Monoclinic NaLiBF5 from first principles

NaLiBF5 was derived from Li2BF5 (I41/amd) by replacing 50% of the Li by Na in an ordered pattern.

We optimised the atoms and lattice with plane-wave r2SCAN in our DFT code, keeping the symmetry. We then ran G0W0@r2SCAN (VASP) on the result. For comparison we relaxed it with PBEsol (our DFT code).

Computing times, on virtual CPUs of a shared AMD EPYC server
Method | k-points | One run
r2SCAN (our DFT code) | 6×6×6 | 77 s on 1 CPU
PBEsol (our DFT code) | 6×6×6 | 62 s on 1 CPU
r2SCAN+D3(BJ) (our DFT code) | 6×6×6 | 57 s on 1 CPU
MGGAC (VASP) | 6×6×6 | not given
HSE06 (our DFT code) | 3×3×3 | 60 s on 1 CPU
DSH (our DFT code) | 3×3×3 | 91 s on 1 CPU
G0W0@r2SCAN (VASP) | 3×3×3 | not given
evGW0@r2SCAN (VASP) | 2×2×2 | not given
G0W0+BSE (VASP) | 4×4×4 | not given
One run is the wall time to compute the 16-atom cell from scratch, at fixed geometry with those k-points, plus any analysis of its bands, orbitals and charges, which differs between methods. One run of DSH (our DFT code) leaves out the run for its permittivity. The time of a method with +BSE in its name includes its semilocal bands and screening, but not the run whose gap it borrows.

The G0W0@r2SCAN gap is rough, as its basis and k-mesh aren't fully converged.

data_NaLiBF5
_symmetry_space_group_name_H-M 'C2/c'
_symmetry_Int_Tables_number 15
_cell_length_a 7.891
_cell_length_b 7.807
_cell_length_c 6.872
_cell_angle_alpha 90
_cell_angle_beta 121.01
_cell_angle_gamma 90
loop_
_atom_site_label
_atom_site_fract_x
_atom_site_fract_y
_atom_site_fract_z
Na1 0.25 0.75 0
Li1 0 0 0
B1 0 0.6262 0.25
F1 0 0.0872 0.25
F2 0.0042 0.7302 0.0864
F3 0.3313 0.0218 0.1499

At 0 K, r2SCAN finds it unstable, with imaginary vibration at the zone centre (down to 67i cm⁻¹).

Property | r2SCAN | G0W0@r2SCAN | PBEsol
Band gap (eV) | 8.04 | 12.02 | 7.15
Formation energy (eV/atom) | −3.114 | n/a | −2.915
Volume per atom (Å³) | 11.34 | n/a | 11.71
Bulk modulus (GPa) | n/a | n/a | 28
Harmonic-mean electron mass (m_e) | 0.658 | n/a | 0.663
Long-wavelength refractive index | 1.33 | n/a | 1.35

In r2SCAN the valence edge is mainly F p; the conduction edge is mainly Na s and F s. The self-consistent evGW0@r2SCAN in the program VASP gives a band gap of 12.60 eV. Excitons were added by the Bethe-Salpeter equation (G0W0+BSE, in VASP), on PBEsol bands moved rigidly to the gap of G0W0@r2SCAN. In tests, such excitons' binding energies lay up to 35% above those of published calculations. The ions are held still. In a polar crystal their screening weakens the real binding, at times severalfold if it is well under 1 eV. The equation's k-mesh and limited bands can put its refractive index 5% off, or 10% near the absorption edge. Too narrow a borrowed gap puts the excitons too low by as much, and an index too high. In G0W0+BSE, the lowest direct exciton's binding energy is 2.15 eV, the lowest bright exciton's energy is 9.92 eV and the mean refractive index at 589 nm is 1.32. The binding energy counts from the smallest direct gap, and that exciton is bright.